Tetragonal Ca2MgHgP4 from first principles

Ca2MgHgP4 was derived from Ba2MgZnAs4 (I-4m2) by replacing Zn by Hg, then replacing Ba by Ca, then replacing As by P.

The geometry is from r2SCAN (VASP, 450 eV cutoff) under symmetry constraints. Single-point runs followed with the hybrid HSE06 (VASP). Values from PBEsol (VASP) and the machine-learned potential MACE-MPA-0 follow a separate relaxation.

Computing times, on virtual CPUs of a shared Intel Xeon server
Method | k-points | One run
r2SCAN (VASP) | 10×10×10 | 4.4 min on 2 CPUs
PBEsol (VASP) | 10×10×10 | 2.4 min on 2 CPUs
HSE06 (VASP) | 10×10×10 | 85 min on 16 CPUs
MACE-MPA-0 | n/a | under 1 s on 1 CPU
One run is the wall time to compute the 8-atom cell from scratch, at fixed geometry with those k-points, plus any analysis of its bands, orbitals and charges, which differs between methods. HSE06 (VASP) takes its exact exchange from every second k-point along each axis.

A machine-learned potential finds that this structure, once disturbed, distorts and gains at least 98 meV per atom. The formation energy's elemental references include orthorhombic P. HSE06 tends to make a metal's bands too wide and its moments too large, so a GGA is often nearer to measurement. The density of states is a broadened average over interpolated bands, and can be 20% or more from the value at the Fermi level itself.

data_Ca2MgHgP4
_symmetry_space_group_name_H-M 'I-4m2'
_symmetry_Int_Tables_number 119
_cell_length_a 3.947
_cell_length_b 3.947
_cell_length_c 21.352
_cell_angle_alpha 90
_cell_angle_beta 90
_cell_angle_gamma 90
loop_
_atom_site_label
_atom_site_fract_x
_atom_site_fract_y
_atom_site_fract_z
Mg1 0 0.5 0.25
Hg1 0.5 0 0.25
P1 0 0 0.3315
P2 0.5 0 0.0007
Ca1 0 0 0.1048

Property | r2SCAN | HSE06 | PBEsol | MACE-MPA-0
Formation energy (eV/atom) | −0.619 | n/a | −0.575 | −0.507
Volume per atom (Å³) | 20.79 | n/a | 19.98 | 21.08
Density of states at E_F (states/eV per atom) | 0.17 | 0.09 | 0.19 | n/a

It has no band gap in r2SCAN, and the states at the Fermi level are mainly P p. It has none in HSE06 either.

At 0 K, MACE-MPA-0 finds it unstable, with imaginary vibration at the zone centre (down to 352i cm⁻¹).